Computed properties of NaAuSe (F-43m)

This crystal was built from NaAgSe (F-43m) by replacing Ag by Au.

Method
r2SCAN: meta-GGA DFT (VASP), gave the structure
PBEsol: plane-wave DFT (Quantum ESPRESSO), relaxed for itself
PET-OMAD-S+D3(BJ): machine-learned potential, relaxed for itself

Computing times, on virtual CPUs of a shared Intel Xeon server
Method | k-points | One run
r2SCAN (VASP) | 7×7×7 | not given
PBEsol (Quantum ESPRESSO) | 7×7×7 | not given
TASK (GPAW) | 7×7×7 | 39 s on 2 CPUs
rSCAN (GPAW) | 7×7×7 | 41 s on 2 CPUs
HSE06 (VASP) | 4×4×4 | not given
PET-OMAD-S+D3(BJ) | n/a | under 1 s on 1 CPU
One run is the wall time to compute the 3-atom cell from scratch, at fixed geometry with those k-points, plus any analysis of its bands, orbitals and charges, which differs between methods. Semilocal runs correct the energies, forces and stresses of HSE06 (VASP) for a coarse k-mesh, and a single run's time leaves them out.

A machine-learned potential finds that this structure, once disturbed, distorts and gains at least 182 meV per atom.

Structure
The crystal is cubic (F-43m). Its primitive cell in POSCAR format:
NaAuSe
1.0
0 3.2156 3.2156
3.2156 0 3.2156
3.2156 3.2156 0
Na Se Au
1 1 1
Direct
0 0 0
0.75 0.75 0.75
0.5 0.5 0.5

Stability
At 0 K, PBEsol finds it unstable, with imaginary vibration at the zone centre (down to 45i cm⁻¹).

Properties
Formation energy (eV/atom): r2SCAN gives −0.515, PBEsol gives −0.379, PET-OMAD-S+D3(BJ) gives −0.355
Volume per atom (Å³): r2SCAN gives 22.17, PBEsol gives 21.61, PET-OMAD-S+D3(BJ) gives 20.45
Bulk modulus (GPa): PET-OMAD-S+D3(BJ) gives 58
Highest TO phonon at Γ (cm⁻¹): PBEsol gives 214, PET-OMAD-S+D3(BJ) gives 229

It has no band gap in r2SCAN. The hybrid B3PW91 in the program VASP has no result, as it failed a test of convergence.